Relaxed structures: CaRh2GeP

In CaRh2GeP, a fraction x of the Rh atoms was replaced by Pd. Every composition used one cell of 10 atoms with 4 of these sites, and the atoms and the lattice relaxed.

CaRh2GeP (I4mm), relaxed in PBEsol (GPAW):
{"group": "I4mm", "cell": {"a": 4.043, "c": 10.144}, "sites": [["Ca", "2a", 0, 0, 0.9992], ["Ge", "2a", 0, 0, 0.6206], ["P", "2a", 0, 0, 0.3763], ["Rh", "4b", 0, 0.5, 0.2591]]}

CaRh2GeP (started in I4mm), relaxed in BEEF-vdW (VASP):
{"group": "Fmm2", "cell": {"a": 5.812, "b": 5.813, "c": 10.257}, "sites": [["Ca", "4a", 0, 0, 0.9989], ["Ge", "4a", 0, 0, 0.6208], ["P", "4a", 0, 0, 0.3758], ["Rh", "8b", 0.25, 0.25, 0.2595]]}

Ca2PdRh3Ge2P2 (C2), relaxed in PBEsol (GPAW):
{"group": "C2", "cell": {"a": 5.76, "b": 10.072, "c": 5.769, "beta": 90.35}, "sites": [["Ca", "4c", 0.2496, 0.7495, 0.7513], ["Ge", "4c", 0.2474, 0.3695, 0.7457], ["P", "4c", 0.2457, 0.6288, 0.2549], ["Pd", "2a", 0, 0.007, 0], ["Rh", "2a", 0, 0.509, 0], ["Rh", "2b", 0, 0.0095, 0.5], ["Rh", "2b", 0, 0.5078, 0.5]]}

Ca2PdRh3Ge2P2 (C2), relaxed in BEEF-vdW (VASP):
{"group": "C2", "cell": {"a": 5.867, "b": 10.176, "c": 5.873, "beta": 90.4}, "sites": [["Ca", "4c", 0.2491, 0.2492, 0.2513], ["Ge", "4c", 0.2467, 0.8693, 0.245], ["P", "4c", 0.2447, 0.1289, 0.7561], ["Pd", "2b", 0, 0.5073, 0.5], ["Rh", "2a", 0, 0.0078, 0], ["Rh", "2a", 0, 0.5099, 0], ["Rh", "2b", 0, 0.0092, 0.5]]}

CaPdRhGeP (C2), relaxed in r2SCAN (VASP):
{"group": "C2", "cell": {"a": 5.835, "b": 10.063, "c": 4.115, "beta": 134.77}, "sites": [["Ca", "2a", 0, 0.0009, 0], ["Ge", "2a", 0, 0.3812, 0], ["P", "2a", 0, 0.6181, 0], ["Pd", "2b", 0, 0.2449, 0.5], ["Rh", "2b", 0, 0.7405, 0.5]]}

CaPdRhGeP (C2), relaxed in PBEsol (GPAW):
{"group": "C2", "cell": {"a": 5.798, "b": 10.04, "c": 4.091, "beta": 134.77}, "sites": [["Ca", "2a", 0, 0.0009, 0], ["Ge", "2a", 0, 0.3815, 0], ["P", "2a", 0, 0.6186, 0], ["Pd", "2b", 0, 0.2442, 0.5], ["Rh", "2b", 0, 0.7405, 0.5]]}

CaPdRhGeP (C2), relaxed in BEEF-vdW (VASP):
{"group": "C2", "cell": {"a": 5.923, "b": 10.122, "c": 4.177, "beta": 134.74}, "sites": [["Ca", "2a", 0, 0.0011, 0], ["Ge", "2a", 0, 0.3816, 0], ["P", "2a", 0, 0.6186, 0], ["Pd", "2b", 0, 0.2441, 0.5], ["Rh", "2b", 0, 0.7402, 0.5]]}

Ca2Pd3RhGe2P2 (C2), relaxed in PBEsol (GPAW):
{"group": "C2", "cell": {"a": 5.869, "b": 9.942, "c": 5.884, "beta": 90.1}, "sites": [["Ca", "4c", 0.2479, 0.2498, 0.247], ["Ge", "4c", 0.2458, 0.8689, 0.2555], ["P", "4c", 0.244, 0.1311, 0.7448], ["Pd", "2a", 0, 0.0053, 0], ["Pd", "2a", 0, 0.508, 0], ["Pd", "2b", 0, 0.5078, 0.5], ["Rh", "2b", 0, 0.0081, 0.5]]}

Ca2Pd3RhGe2P2 (C2), relaxed in BEEF-vdW (VASP):
{"group": "C2", "cell": {"a": 5.991, "b": 10.032, "c": 6.037, "beta": 90.1}, "sites": [["Ca", "4c", 0.247, 0.2497, 0.2466], ["Ge", "4c", 0.2444, 0.8685, 0.257], ["P", "4c", 0.2419, 0.1314, 0.743], ["Pd", "2a", 0, 0.0051, 0], ["Pd", "2a", 0, 0.5081, 0], ["Pd", "2b", 0, 0.5085, 0.5], ["Rh", "2b", 0, 0.0079, 0.5]]}

CaPd2GeP (Fmm2), relaxed in r2SCAN (VASP):
{"group": "Fmm2", "cell": {"a": 5.954, "b": 5.983, "c": 9.94}, "sites": [["Ca", "4a", 0, 0, 0.9999], ["Ge", "4a", 0, 0, 0.3816], ["P", "4a", 0, 0, 0.617], ["Pd", "8b", 0.25, 0.25, 0.2436]]}

CaPd2GeP (Fmm2), relaxed in PBEsol (GPAW):
{"group": "Fmm2", "cell": {"a": 5.925, "b": 5.952, "c": 9.862}, "sites": [["Ca", "4a", 0, 0, 0.9995], ["Ge", "4a", 0, 0, 0.3811], ["P", "4a", 0, 0, 0.6192], ["Pd", "8b", 0.25, 0.25, 0.2429]]}

CaPd2GeP (Fmm2), relaxed in BEEF-vdW (VASP):
{"group": "Fmm2", "cell": {"a": 6.063, "b": 6.081, "c": 9.997}, "sites": [["Ca", "4a", 0, 0, 0.9997], ["Ge", "4a", 0, 0, 0.3822], ["P", "4a", 0, 0, 0.6178], ["Pd", "8b", 0.25, 0.25, 0.2429]]}
